Computed properties of CaScCu2Sn2 (P-3m1)

This crystal was built from CaScCu2Ge2 (P-3m1) by replacing Ge by Sn.

Method
The geometry is from r2SCAN (our DFT code, 500 eV cutoff) under symmetry constraints. Values from the hybrid HSE06 (our DFT code), PBEsol (our DFT code) and the machine-learned potential MACE-MPA-0 follow a separate relaxation.

Computing times, on virtual CPUs of a shared AMD EPYC server
Method | k-points | One run
r2SCAN (our DFT code) | 11×11×6 | 75 s on 1 CPU
PBEsol (our DFT code) | 11×11×6 | 41 s on 1 CPU
r2SCAN+SOC (our DFT code) | 11×11×6 | 69 s on 2 CPUs
HSE06 (our DFT code) | 9×9×5 | 33 s on 8 CPUs
MACE-MPA-0 | n/a | under 1 s on 1 CPU
One run is the wall time to compute the 6-atom cell from scratch, at fixed geometry with those k-points, plus any analysis of its bands, orbitals and charges, which differs between methods.

HSE06 tends to make a metal's bands too wide and its moments too large, so a GGA is often nearer to measurement. The density of states is a broadened average over interpolated bands, and can be 20% or more from the value at the Fermi level itself.

Structure
The crystal is trigonal (P-3m1). Its primitive cell in POSCAR format:
CaScCu2Sn2
1.0
4.4729 0 0
-2.2364 3.8736 0
0 0 7.329
Ca Sc Cu Sn
1 1 2 2
Direct
0 0 0
0 0 0.5
0.3333 0.6667 0.3246
0.6667 0.3333 0.6754
0.3333 0.6667 0.7209
0.6667 0.3333 0.2791

Stability
At 0 K, r2SCAN finds no imaginary vibration at the zone centre.

Properties
Property | Method and value
Formation energy (eV/atom) | r2SCAN gives −0.538, HSE06 gives −0.548, PBEsol gives −0.530, MACE-MPA-0 gives −0.487
Volume per atom (Å³) | r2SCAN gives 21.16, HSE06 gives 21.45, PBEsol gives 20.47, MACE-MPA-0 gives 21.73
Bulk modulus (GPa) | HSE06 gives 61, PBEsol gives 66, MACE-MPA-0 gives 57
Density of states at E_F (states/eV per atom) | r2SCAN gives 0.41, HSE06 gives 0.34, PBEsol gives 0.45
Shear modulus (GPa) | HSE06 gives 38, PBEsol gives 40, MACE-MPA-0 gives 34
Debye temperature from elasticity (K) | HSE06 gives 303, PBEsol gives 312, MACE-MPA-0 gives 290
Highest phonon at Γ (cm⁻¹) | r2SCAN gives 227, HSE06 gives 225, PBEsol gives 229, MACE-MPA-0 gives 187

It has no band gap in r2SCAN, and the states at the Fermi level are mainly Sn p and Sc d. It has none in HSE06 either. r2SCAN-L in the program VASP has no result, as it failed a test of convergence.